Relaxed structures: BaSrCdLaTe4

The Sr and La atoms of BaSrCdLaTe4 were arranged in different patterns on the sites that they share. All patterns used one cell of 16 atoms with 4 of these sites, and the atoms and the lattice relaxed.

BaSrCdLaTe4 (Imma), Imma order with 100% unlike pairs, relaxed in PBEsol:
{"group": "Imma", "cell": {"a": 9.098, "b": 13.09, "c": 9.188}, "sites": [["Ba", "4c", 0.25, 0.25, 0.25], ["Cd", "4d", 0.25, 0.25, 0.75], ["La", "4b", 0, 0, 0.5], ["Sr", "4a", 0, 0, 0], ["Te", "4e", 0, 0.25, 0.5261], ["Te", "4e", 0, 0.25, 0.9684], ["Te", "8g", 0.25, 0.0101, 0.75]]}

BaSrCdLaTe4 (Imma), Imma order with 50% unlike pairs, relaxed in r2SCAN:
{"group": "Imma", "cell": {"a": 9.34, "b": 9.39, "c": 13.297}, "sites": [["Ba", "4b", 0, 0, 0.5], ["Cd", "4a", 0, 0, 0], ["La", "4c", 0.25, 0.25, 0.25], ["Sr", "4d", 0.25, 0.25, 0.75], ["Te", "8h", 0, 0.0057, 0.2391], ["Te", "8i", 0.2272, 0.25, 0.0062]]}

BaSrCdLaTe4 (Imma), Imma order with 50% unlike pairs, relaxed in PBEsol:
{"group": "Imma", "cell": {"a": 9.176, "b": 9.204, "c": 13.093}, "sites": [["Ba", "4b", 0, 0, 0.5], ["Cd", "4a", 0, 0, 0], ["La", "4c", 0.25, 0.25, 0.25], ["Sr", "4d", 0.25, 0.25, 0.75], ["Te", "8h", 0, 0.0055, 0.2387], ["Te", "8i", 0.2241, 0.25, 0.0056]]}
